Relaxed structures: SiGe

In SiGe, every Ge atom was replaced by C or Sn. Each began in the structure of SiGe, and the atoms and the lattice relaxed within its symmetry.

SiGe (P-3m1), relaxed in PBE (VASP):
{"group": "P-3m1", "cell": {"a": 3.962, "c": 19.383}, "sites": [["Ge", "2c", 0, 0, 0.0639], ["Ge", "2d", "1/3", "2/3", 0.1088], ["Ge", "2d", "1/3", "2/3", 0.6024], ["Si", "2c", 0, 0, 0.4392], ["Si", "2d", "1/3", "2/3", 0.2339], ["Si", "2d", "1/3", "2/3", 0.7277]]}

SiC (P-3m1), unstable to distortion according to a learned potential, relaxed in PBE (VASP):
{"group": "P-3m1", "cell": {"a": 2.786, "c": 19.496}, "sites": [["C", "2c", 0, 0, 0.0397], ["C", "2d", "1/3", "2/3", 0.0652], ["C", "2d", "1/3", "2/3", 0.6004], ["Si", "2c", 0, 0, 0.4382], ["Si", "2d", "1/3", "2/3", 0.1658], ["Si", "2d", "1/3", "2/3", 0.6966]]}

SiSn (P-3m1), unstable to distortion according to a learned potential, relaxed in PBE (VASP):
{"group": "P-3m1", "cell": {"a": 4.254, "c": 21.31}, "sites": [["Si", "2c", 0, 0, 0.4447], ["Si", "2d", "1/3", "2/3", 0.2487], ["Si", "2d", "1/3", "2/3", 0.7212], ["Sn", "2c", 0, 0, 0.0663], ["Sn", "2d", "1/3", "2/3", 0.1257], ["Sn", "2d", "1/3", "2/3", 0.5973]]}
